Relaxed structures: Y2Fe2CSi2

In Y2Fe2CSi2, one Si atom in 8 was replaced by Ga or Sn. All runs used one cell of 28 atoms, in which the atoms and the lattice relaxed.

Ga substituting for Si in Y2Fe2CSi2 (C2/m), 1 in 8, relaxed in r2SCAN:
28
Lattice="-4.2864 -3.934 5.2048 4.2864 -3.934 -5.2048 6.2743 -3.934 5.1932" pbc="T T T"
C 4.286 -3.934 -5.201
Ga 2.922 -3.934 -1.498
Fe 3.589 -5.942 -0.47
C 5.286 -5.902 -0.011
C 0.003 -3.934 -0.003
Fe 1.698 -7.868 0.5
Fe 6.99 -5.897 0.481
Fe 1.678 -3.934 0.547
Si 7.611 -7.868 1.411
Si 2.344 -5.902 1.441
Si 2.344 -1.966 1.441
Y 4.631 -7.868 1.525
Y -0.649 -5.887 1.513
Y 4.627 -3.934 1.517
Y -0.649 -1.981 1.513
Y 6.92 -9.843 3.666
Y 1.659 -7.868 3.673
Y 6.92 -5.893 3.666
Y 1.646 -3.934 3.674
Si 3.932 -9.835 3.754
Si 3.932 -5.901 3.754
Si -1.348 -3.934 3.775
Fe 4.57 -7.868 4.699
Fe -0.697 -5.86 4.735
Fe 4.572 -3.934 4.697
C 0.999 -5.9 5.194
Fe 2.703 -5.905 5.686
Si 3.334 -7.868 6.626

Ga substituting for Si in Y2Fe2CSi2 (C2/m), 1 in 8, relaxed in PBEsol:
28
Lattice="-4.2502 -3.9069 5.1558 4.2502 -3.9069 -5.1558 6.2245 -3.9069 5.1469" pbc="T T T"
C 4.249 -3.907 -5.153
Ga 2.887 -3.907 -1.507
Fe 3.548 -5.899 -0.467
C 5.243 -5.86 -0.008
C 0.005 -3.907 -0.006
Fe 1.695 -7.814 0.499
Fe 6.943 -5.855 0.483
Fe 1.678 -3.907 0.545
Si 7.557 -7.814 1.42
Y 4.61 -7.814 1.513
Si 2.335 -5.863 1.458
Y -0.626 -5.846 1.499
Y 4.606 -3.907 1.505
Y -0.626 -1.968 1.499
Si 2.335 -1.951 1.458
Y 6.848 -9.775 3.632
Y 1.63 -7.814 3.64
Y 6.848 -5.853 3.632
Y 1.618 -3.907 3.641
Si 3.889 -9.766 3.695
Si 3.889 -5.861 3.695
Si -1.35 -3.907 3.71
Fe 4.526 -3.907 4.649
Fe 4.525 -7.814 4.652
Fe -0.702 -5.821 4.689
C 0.993 -5.86 5.148
Fe 2.692 -5.865 5.639
Si 3.323 -7.814 6.594

Sn substituting for Si in Y2Fe2CSi2 (C2/m), 1 in 8, relaxed in r2SCAN:
28
Lattice="-4.2986 -3.9451 5.2545 4.2986 -3.9451 -5.2545 6.3066 -3.9451 5.2545" pbc="T T T"
C 4.296 -3.945 -5.249
Sn 2.963 -3.945 -1.589
Fe 3.616 -6.001 -0.404
C 5.32 -5.931 0.023
Fe 1.699 -7.89 0.505
Fe 7.028 -5.913 0.483
Fe 1.663 -3.945 0.571
Si 7.619 -7.89 1.393
Y -0.641 -5.867 1.48
Si 2.345 -5.926 1.482
Y 4.643 -3.945 1.538
Y -0.641 -2.023 1.48
Si 2.345 -1.964 1.482
Y 4.657 -7.89 1.562
Y 6.925 -9.911 3.7
Y 1.715 -7.89 3.732
Y 6.925 -5.869 3.7
Y 1.649 -3.945 3.727
Si 3.95 -9.867 3.797
Si 3.95 -5.914 3.797
Si -1.341 -3.945 3.819
Fe 4.594 -7.89 4.748
Fe 4.6 -3.945 4.743
Fe -0.683 -5.834 4.85
C 6.305 -7.89 5.229
C 1.021 -5.904 5.277
Fe 2.729 -5.922 5.737
Si 3.34 -7.89 6.694

Sn substituting for Si in Y2Fe2CSi2 (C2/m), 1 in 8, relaxed in PBEsol:
28
Lattice="-4.2589 -3.9188 5.2006 4.2589 -3.9188 -5.2006 6.2569 -3.9188 5.2076" pbc="T T T"
C 4.258 -3.919 -5.195
Sn 2.929 -3.919 -1.583
Fe 3.574 -5.963 -0.405
C 5.275 -5.89 0.026
Fe 1.697 -7.838 0.506
Fe 6.978 -5.869 0.489
Fe 1.662 -3.919 0.576
Si 7.556 -7.838 1.396
Si 2.336 -5.887 1.5
Y -0.619 -5.829 1.465
Y 4.62 -3.919 1.526
Y -0.619 -2.008 1.465
Si 2.336 -1.95 1.5
Y 4.631 -7.838 1.553
Si 3.907 -9.8 3.737
Y 6.855 -9.839 3.667
Y 1.69 -7.838 3.697
Si 3.907 -5.875 3.737
Y 6.855 -5.836 3.667
Si -1.348 -3.919 3.743
Y 1.622 -3.919 3.694
Fe 4.551 -7.838 4.7
Fe 4.557 -3.919 4.691
Fe -0.685 -5.793 4.795
C 6.258 -7.838 5.18
C 1.016 -5.866 5.226
Fe 2.719 -5.887 5.69
Si 3.337 -7.838 6.663
